Relaxed structures: AuInSn

In AuInSn, every In atom was replaced by Pd, Ag or Sb. Each began in the structure of AuInSn, and the atoms and the lattice relaxed within its symmetry.

AuInSn (F-43m), relaxed in N12 (VASP):
{"group": "F-43m", "cell": {"a": 6.632}, "sites": [["Au", "4a", 0, 0, 0], ["In", "4c", 0.25, 0.25, 0.25], ["Sn", "4d", 0.25, 0.25, 0.75]]}

AuInSn (F-43m), relaxed in LDA (GPAW):
{"group": "F-43m", "cell": {"a": 6.529}, "sites": [["Au", "4a", 0, 0, 0], ["In", "4c", 0.25, 0.25, 0.25], ["Sn", "4d", 0.25, 0.25, 0.75]]}

AuInSn (F-43m), relaxed in LAK (VASP):
{"group": "F-43m", "cell": {"a": 6.805}, "sites": [["Au", "4a", 0, 0, 0], ["In", "4c", 0.25, 0.25, 0.25], ["Sn", "4d", 0.25, 0.25, 0.75]]}

AuInSn (F-43m), relaxed in WC (SIESTA):
{"group": "F-43m", "cell": {"a": 6.639}, "sites": [["Au", "4a", 0, 0, 0], ["In", "4c", 0.25, 0.25, 0.25], ["Sn", "4d", 0.25, 0.25, 0.75]]}

AuPdSn (F-43m), unstable to distortion according to a learned potential, relaxed in N12 (VASP):
{"group": "F-43m", "cell": {"a": 6.288}, "sites": [["Au", "4a", 0, 0, 0], ["Pd", "4c", 0.25, 0.25, 0.25], ["Sn", "4d", 0.25, 0.25, 0.75]]}

AuPdSn (F-43m), unstable to distortion according to a learned potential, relaxed in LDA (GPAW):
{"group": "F-43m", "cell": {"a": 6.21}, "sites": [["Au", "4a", 0, 0, 0], ["Pd", "4c", 0.25, 0.25, 0.25], ["Sn", "4d", 0.25, 0.25, 0.75]]}

AuPdSn (F-43m), unstable to distortion according to a learned potential, relaxed in HSE06 (VASP):
{"group": "F-43m", "cell": {"a": 6.306}, "sites": [["Au", "4a", 0, 0, 0], ["Pd", "4c", 0.25, 0.25, 0.25], ["Sn", "4d", 0.25, 0.25, 0.75]]}

AuAgSn (F-43m), relaxed in N12 (VASP):
{"group": "F-43m", "cell": {"a": 6.429}, "sites": [["Ag", "4c", 0.25, 0.25, 0.25], ["Au", "4a", 0, 0, 0], ["Sn", "4d", 0.25, 0.25, 0.75]]}

AuAgSn (F-43m), relaxed in LDA (GPAW):
{"group": "F-43m", "cell": {"a": 6.326}, "sites": [["Ag", "4c", 0.25, 0.25, 0.25], ["Au", "4a", 0, 0, 0], ["Sn", "4d", 0.25, 0.25, 0.75]]}

AuSbSn (F-43m), relaxed in N12 (VASP):
{"group": "F-43m", "cell": {"a": 6.736}, "sites": [["Au", "4a", 0, 0, 0], ["Sb", "4c", 0.25, 0.25, 0.25], ["Sn", "4d", 0.25, 0.25, 0.75]]}

AuSbSn (F-43m), relaxed in LAK (VASP):
{"group": "F-43m", "cell": {"a": 6.974}, "sites": [["Au", "4a", 0, 0, 0], ["Sb", "4c", 0.25, 0.25, 0.25], ["Sn", "4d", 0.25, 0.25, 0.75]]}

AuSbSn (F-43m), relaxed in WC (SIESTA):
{"group": "F-43m", "cell": {"a": 6.782}, "sites": [["Au", "4a", 0, 0, 0], ["Sb", "4c", 0.25, 0.25, 0.25], ["Sn", "4d", 0.25, 0.25, 0.75]]}

AuPdSn (F-43m), held on the lattice of AuInSn, relaxed in r2SCAN (VASP):
{"group": "F-43m", "cell": {"a": 6.642}, "sites": [["Au", "4a", 0, 0, 0], ["Pd", "4c", 0.25, 0.25, 0.25], ["Sn", "4d", 0.25, 0.25, 0.75]]}

AuPdSn (F-43m), held on the lattice of AuInSn, relaxed in PBEsol (VASP):
{"group": "F-43m", "cell": {"a": 6.602}, "sites": [["Au", "4a", 0, 0, 0], ["Pd", "4c", 0.25, 0.25, 0.25], ["Sn", "4d", 0.25, 0.25, 0.75]]}

AuPdSn (F-43m), held on the lattice of AuInSn, relaxed in N12 (VASP):
{"group": "F-43m", "cell": {"a": 6.632}, "sites": [["Au", "4a", 0, 0, 0], ["Pd", "4c", 0.25, 0.25, 0.25], ["Sn", "4d", 0.25, 0.25, 0.75]]}

AuPdSn (F-43m), held on the lattice of AuInSn, relaxed in LDA (GPAW):
{"group": "F-43m", "cell": {"a": 6.529}, "sites": [["Au", "4a", 0, 0, 0], ["Pd", "4c", 0.25, 0.25, 0.25], ["Sn", "4d", 0.25, 0.25, 0.75]]}

AuPdSn (F-43m), held on the lattice of AuInSn, relaxed in HSE06 (VASP):
{"group": "F-43m", "cell": {"a": 6.624}, "sites": [["Au", "4a", 0, 0, 0], ["Pd", "4c", 0.25, 0.25, 0.25], ["Sn", "4d", 0.25, 0.25, 0.75]]}
